Relaxed structures: HfN

Biaxial strain was applied to HfN in the (110) plane. Positive strain is tensile. The atoms and the rest of the lattice relaxed, so that the only stress is the imposed one.

HfN (Fm-3m), -2.4% biaxial strain in the (110) plane, relaxed in PBEsol (our DFT code):
{"group": "Immm", "cell": {"a": 3.107, "b": 3.243, "c": 4.394}, "sites": [["Hf", "2a", 0, 0, 0], ["N", "2c", 0, 0, 0.5]]}

HfN (Fm-3m), -2.4% biaxial strain in the (110) plane, relaxed in r2SCAN (our DFT code):
{"group": "Immm", "cell": {"a": 3.123, "b": 3.26, "c": 4.417}, "sites": [["Hf", "2a", 0, 0, 0], ["N", "2c", 0, 0, 0.5]]}

HfN (Fm-3m), -2.4% biaxial strain in the (110) plane, relaxed in PBE (CP2K):
{"group": "Immm", "cell": {"a": 3.123, "b": 3.258, "c": 4.416}, "sites": [["Hf", "2a", 0, 0, 0], ["N", "2c", 0, 0, 0.5]]}

HfN (Fm-3m), -3.6% biaxial strain in the (110) plane, relaxed in PBEsol (our DFT code):
{"group": "Immm", "cell": {"a": 3.069, "b": 3.274, "c": 4.34}, "sites": [["Hf", "2a", 0, 0, 0], ["N", "2c", 0, 0, 0.5]]}

HfN (Fm-3m), -3.6% biaxial strain in the (110) plane, relaxed in r2SCAN (our DFT code):
{"group": "Immm", "cell": {"a": 3.085, "b": 3.291, "c": 4.363}, "sites": [["Hf", "2a", 0, 0, 0], ["N", "2c", 0, 0, 0.5]]}

HfN (Fm-3m), -3.6% biaxial strain in the (110) plane, relaxed in PBE (CP2K):
{"group": "Immm", "cell": {"a": 3.084, "b": 3.289, "c": 4.362}, "sites": [["Hf", "2a", 0, 0, 0], ["N", "2c", 0, 0, 0.5]]}

HfN (Fm-3m), -3.6% biaxial strain in the (110) plane, other dimensions held, relaxed in PBEsol (our DFT code):
{"group": "Immm", "cell": {"a": 3.069, "b": 3.183, "c": 4.34}, "sites": [["Hf", "2a", 0, 0, 0], ["N", "2c", 0, 0, 0.5]]}

HfN (Fm-3m), -3.6% biaxial strain in the (110) plane, other dimensions held, relaxed in r2SCAN (our DFT code):
{"group": "Immm", "cell": {"a": 3.085, "b": 3.2, "c": 4.363}, "sites": [["Hf", "2a", 0, 0, 0], ["N", "2c", 0, 0, 0.5]]}

HfN (Fm-3m), -3.6% biaxial strain in the (110) plane, other dimensions held, relaxed in PBE (CP2K):
{"group": "Immm", "cell": {"a": 3.084, "b": 3.199, "c": 4.362}, "sites": [["Hf", "2a", 0, 0, 0], ["N", "2c", 0, 0, 0.5]]}
